Relaxed structures: BaRuSbO6

One point defect at a time was put into BaRuSbO6: O vacancy; Ru interstitial; Cu interstitial. The perfect cell has 27 atoms. Its lattice was held, and the atoms relaxed.

A neutral O vacancy in BaRuSbO6 (P312), 27-atom cell, spin-polarized, relaxed in r2SCAN (VASP):
26
Lattice="2.6386 4.5701 -5.7752 2.6386 -4.5701 -5.7752 -5.2771 0 -5.7752" pbc="T T T"
O -1.021 -1.728 -13.289
O 2.022 -0.033 -13.309
Ba 0.035 -0.183 -11.522
O 0.87 1.744 -9.889
O -1.573 -2.887 -9.782
O -2.092 0.019 -9.825
O 3.22 -0.016 -9.819
O 1.003 -1.691 -9.707
O -1.669 2.87 -9.74
Sb 2.467 1.509 -8.84
Ru -2.509 -1.469 -8.741
Ru -0.05 3.066 -8.678
Sb 0.035 -3.072 -8.65
Ru 2.638 -1.496 -8.621
Sb -2.682 1.541 -8.624
O -3.228 -0.048 -7.561
O -0.985 1.748 -7.565
O 1.643 2.828 -7.626
O 1.604 -2.739 -7.477
O -1.072 -1.785 -7.532
O 2.21 0.1 -7.479
Ba 2.642 -4.522 -5.799
Ba 0.06 0.019 -5.772
O -1.966 -0.032 -3.976
O 1.072 -1.822 -3.919
O 0.941 1.749 -3.946

A neutral O vacancy in BaRuSbO6 (P312), 27-atom cell, spin-polarized, relaxed in PBEsol (VASP):
26
Lattice="2.639 4.5709 -5.7079 2.639 -4.5709 -5.7079 -5.278 0 -5.7079" pbc="T T T"
O 1.972 -0.069 -13.177
O -1.032 -1.691 -13.119
Ba -2.621 -4.509 -11.431
Ba 0.062 -0.114 -11.371
O -1.566 -2.842 -9.724
O -2.105 -0.002 -9.747
O 0.967 1.737 -9.713
O -1.631 2.836 -9.681
O 0.986 -1.636 -9.564
O 3.268 -0.048 -9.646
Ru -2.529 -1.478 -8.682
Sb 2.611 1.577 -8.641
Ru -0.021 3.026 -8.578
Sb 0.03 -3.092 -8.546
Ru 2.623 -1.459 -8.497
Sb -2.704 1.555 -8.546
O -3.236 -0.086 -7.493
O -0.984 1.745 -7.474
O 1.608 2.88 -7.471
O 1.611 -2.772 -7.385
O -1.163 -1.853 -7.419
O 2.156 0.028 -7.357
Ba 0.018 0.012 -5.722
O 1.106 -1.759 -4.035
O -1.969 -0.055 -3.952
O 0.879 1.736 -3.888

A neutral Ru interstitial in BaRuSbO6 (P312), 27-atom cell, spin-polarized, relaxed in r2SCAN (VASP):
{"group": "R32", "cell": {"a": 9.14, "c": 17.326}, "sites": [["Ba", "9e", 0, 0.6381, 0.5], ["O", "18f", 0.0738, 0.201, 0.2716], ["O", "18f", 0.0747, 0.2054, 0.9363], ["O", "18f", 0.0771, 0.1969, 0.5922], ["Ru", "3a", 0, 0, 0], ["Ru", "3b", 0, 0, 0.5], ["Ru", "6c", 0, 0, 0.3373], ["Sb", "9d", 0, 0.3343, 0]]}

A neutral Ru interstitial in BaRuSbO6 (P312), 27-atom cell, spin-polarized, relaxed in PBEsol (VASP):
{"group": "R32", "cell": {"a": 9.142, "c": 17.124}, "sites": [["Ba", "9e", 0, 0.6398, 0.5], ["O", "18f", 0.0746, 0.1998, 0.2703], ["O", "18f", 0.0758, 0.2031, 0.9357], ["O", "18f", 0.0788, 0.194, 0.5904], ["Ru", "3a", 0, 0, 0], ["Ru", "3b", 0, 0, 0.5], ["Ru", "6c", 0, 0, 0.3371], ["Sb", "9d", 0, 0.3351, 0]]}

A neutral Cu interstitial in BaRuSbO6 (P312), 27-atom cell, spin-polarized, relaxed in r2SCAN (VASP):
28
Lattice="2.6386 4.5701 -5.7752 2.6386 -4.5701 -5.7752 -5.2771 0 -5.7752" pbc="T T T"
Cu 0.094 -0.055 -14.438
O -0.821 -1.633 -13.391
O 1.917 -0.059 -13.394
O -0.814 1.527 -13.392
Ba 0.094 -0.054 -11.345
O 1.111 -1.836 -9.798
O -1.959 -0.044 -9.799
O 1.131 1.717 -9.8
O -1.636 -3.043 -9.709
O 3.549 -0.059 -9.706
O -1.629 2.937 -9.71
Sb 0.092 -3.102 -8.664
Ru 2.702 -1.596 -8.661
Ru -2.544 -1.542 -8.663
Sb -2.544 1.47 -8.663
Sb 2.735 1.469 -8.662
Ru 0.125 2.974 -8.664
O -0.915 -1.739 -7.619
O 2.059 -0.086 -7.618
O -0.859 1.662 -7.62
O 1.696 -2.853 -7.526
O -3.13 -0.044 -7.526
O 1.716 2.734 -7.528
Ba 0.094 -0.054 -5.775
O 1.104 -1.739 -3.932
O -1.87 -0.086 -3.933
O 1.047 1.662 -3.93
Ba 0.095 -0.054 -0.205

A neutral Cu interstitial in BaRuSbO6 (P312), 27-atom cell, spin-polarized, relaxed in PBEsol (VASP):
28
Lattice="2.639 4.5709 -5.7079 2.639 -4.5709 -5.7079 -5.278 0 -5.7079" pbc="T T T"
Cu 0.094 -0.055 -14.27
O -0.84 -1.628 -13.22
O 1.925 -0.077 -13.221
O -0.801 1.542 -13.22
Ba 0.094 -0.054 -11.217
O 1.129 -1.82 -9.696
O -1.952 -0.067 -9.695
O 1.106 1.724 -9.695
O -1.649 -3.029 -9.611
O 3.542 -0.077 -9.611
O -1.61 2.942 -9.611
Sb 0.093 -3.103 -8.562
Ru 2.706 -1.594 -8.562
Ru -2.545 -1.547 -8.562
Sb -2.545 1.471 -8.562
Sb 2.735 1.468 -8.562
Ru 0.121 2.977 -8.562
O -0.926 -1.732 -7.509
O 2.058 -0.099 -7.509
O -0.849 1.669 -7.508
O 1.722 -2.847 -7.429
O -3.138 -0.067 -7.429
O 1.698 2.751 -7.428
Ba -5.184 -0.054 -5.907
Ba 0.094 -0.054 -5.708
O 1.115 -1.732 -3.907
O -1.869 -0.099 -3.907
O 1.038 1.669 -3.908
